Magnetic moments of SrNi2Ga2O7 (C2/c)

The starting structure is that of CaGa4O7 (C2/c), with the Ga on one of its sites replaced by Ni, and Ca replaced by Sr.

VASP relaxed the atoms and the lattice in PBE+U, with PBE PAW potentials (O, Ni_pv, Ga_d, Sr_sv), a 520 eV cutoff, Gaussian smearing of 0.05 eV, U = 6.2 eV on Ni d and 3×3×4 k-points along the computed cell's own vectors. r2SCAN was run once at that geometry, with no U, from the same starting spins. The spins are collinear and spin–orbit coupling is left out, so no moment has an orbital part. An atom's moment is the part within a sphere round it, so the atoms' moments needn't add up to the cell's. In a test, such moments on V to Ni lay typically 0.2 to 0.4 μB from measured ordered moments. In a test, a search of spin orders like the one below ended with antiparallel spins for three in four known antiferromagnets, and with parallel ones for seven in eight ferromagnets.

Computing times, on virtual CPUs of a shared server
Method | k-points | Work | Runs | Total CPU time
PBE+U (VASP) | 3×3×4 | 1 cell of 24 atoms, relaxed | 22 | 16 h
r2SCAN (VASP) | 3×3×4 | 1 cell of 24 atoms, fixed geometry | 1 | 89 min
A total includes any relaxation, mostly from another method's geometry, and further runs for band edges, spin states, other properties or references, whose cells and meshes can differ.

The PBE+U formation energy is against the pure elements, each relaxed by the same method but with no U on Ni. It includes the fitted corrections of Wang et al. (2021) that the Materials Project uses: −0.687 eV for each O and −2.541 eV for each Ni. In a test on known compounds, such values lay typically 0.05 eV per atom from measured enthalpies, and over 0.18 in one case of ten. It doesn't show whether the crystal is stable against other compounds.

The crystal is monoclinic (C2/c). Its 24-atom cell in fractional coordinates:
a, b, c = 8.349, 8.349, 5.675 Å; α, β, γ = 104.72°, 104.72°, 67.91°
O 0.9644 0.0356 0.75
O 0.0356 0.9644 0.25
O 0.8767 0.3661 0.1426
O 0.6339 0.1233 0.3574
O 0.1233 0.6339 0.8574
O 0.3661 0.8767 0.6426
O 0.3405 0.4278 0.4427
O 0.5722 0.6595 0.0573
O 0.6595 0.5722 0.5573
O 0.4278 0.3405 0.9427
O 0.2486 0.1235 0.0627
O 0.8765 0.7514 0.4373
O 0.7514 0.8765 0.9373
O 0.1235 0.2486 0.5627
Ni 0.0558 0.1684 0.2034
Ni 0.8316 0.9442 0.2966
Ni 0.9442 0.8316 0.7966
Ni 0.1684 0.0558 0.7034
Ga 0.7624 0.5845 0.3124
Ga 0.4155 0.2376 0.1876
Ga 0.5845 0.7624 0.8124
Ga 0.2376 0.4155 0.6876
Sr 0.3256 0.6744 0.25
Sr 0.6744 0.3256 0.75

Spin moments in μB, in the same order of atoms:
PBE+U: 0.00 0.00 0.23 −0.22 −0.22 0.23 −0.01 0.01 0.01 −0.01 0.26 −0.26 −0.26 0.26 2.06 −2.06 −2.06 2.06 0.00 0.00 0.00 0.00 0.00 0.00
r2SCAN: 0.00 0.00 0.25 −0.25 −0.25 0.25 −0.01 0.01 0.01 −0.01 0.32 −0.32 −0.32 0.32 1.90 −1.90 −1.90 1.90 0.00 0.00 0.00 0.00 0.00 0.00

Net spin moment of the 24-atom cell: PBE+U gives 0.00 μB, r2SCAN gives 0.00 μB
Formation energy: PBE+U gives −1.843 eV/atom
Volume: PBE+U gives 14.54 Å³ per atom

In PBE+U the state given has antiparallel spins that cancel, and a gap at the computed k-points. Its spins started with sizes of 3 μB on Ni. The crystal was first relaxed from a start with parallel spins, and two other patterns of signs were then tried at that geometry. The lower lay 59 meV per atom of Ni below the first state, so it was relaxed in its turn and is the one given. The first had parallel spins, with a net moment of 12.00 μB for this cell. An order that wasn't tried may lie lower. The relaxation kept the symmetry of the atoms and their starting spins. Any distortions of under 0.02 Å were then averaged out.